Eu3Pd4Ag2Sb5 (Pmmn)

The starting structure is that of Pr3Pd6Sb5 (Pmmn), with Pr replaced by Eu, and the Pd on one of its sites replaced by Ag.

VASP relaxed the atoms and the lattice in PBE+U, with PBE PAW potentials (Pd, Ag, Sb, Eu), a 520 eV cutoff, Gaussian smearing of 0.1 eV, U = 6 eV on Eu f and 6×2×3 k-points along the computed cell's own vectors. The spins are collinear and spin–orbit coupling is left out, so no moment has an orbital part. An atom's moment is the part within a sphere round it, so the atoms' moments needn't add up to the cell's. In a test, a search of spin orders like the one below ended with antiparallel spins for three in four known antiferromagnets, and with parallel ones for seven in eight ferromagnets.

Computing times, on virtual CPUs of a shared server
Method | k-points | Work | Runs | Total CPU time
PBE+U (VASP) | 6×2×3 | 1 cell of 28 atoms, relaxed | 7 | 100 h
A total includes any relaxation, mostly from another method's geometry, and further runs for band edges, spin states, other properties or references, whose cells and meshes can differ.

The PBE+U formation energy is against the pure elements, each relaxed by the same method, and has no fitted corrections. In a test on known compounds, such values lay typically 0.05 eV per atom from measured enthalpies, and over 0.18 in one case of ten. It doesn't show whether the crystal is stable against other compounds.

The crystal is orthorhombic, Pmmn (No. 59, origin choice 1), with a = 4.556 Å, b = 13.777 Å, c = 10.723 Å. These and the sites are of the conventional cell, and the computed one has 28 atoms.

Element | Site | Position | Spin moment in PBE+U (μB)
Pd | 4e | 0, 0.3343, 0.4983 | 0.02
Pd | 2a | 0, 0, 0.5024 | 0.02
Pd | 2a | 0, 0, 0.9781 | 0.00
Ag | 4e | 0, 0.1794, 0.1110 | 0.00
Sb | 4e | 0, 0.3819, 0.0323 | −0.01
Sb | 4e | 0, 0.1654, 0.3694 | 0.00
Sb | 2b | 0, 1/2, 0.3621 | 0.00
Eu | 2b | 1/2, 0, 0.2549 | 6.74
Eu | 4e | 0, 0.1680, 0.7404 | 6.73

Net spin moment of the 28-atom cell: PBE+U gives 42.79 μB
Formation energy: PBE+U gives −0.670 eV/atom
Volume: PBE+U gives 24.04 Å³ per atom

In PBE+U the state given has parallel spins, and no gap or one of under 0.1 eV. Its spins started with sizes of 7 μB on Eu. The crystal was first relaxed from a start with parallel spins, and two other patterns of signs were then tried at that geometry. The first state is the one given. The nearest other had antiparallel spins that cancel, and lay within 1 meV per atom of Eu of it, above or below. So small a difference leaves the true order open. The relaxation kept the symmetry of the atoms and their starting spins. Any distortions of under 0.02 Å were then averaged out.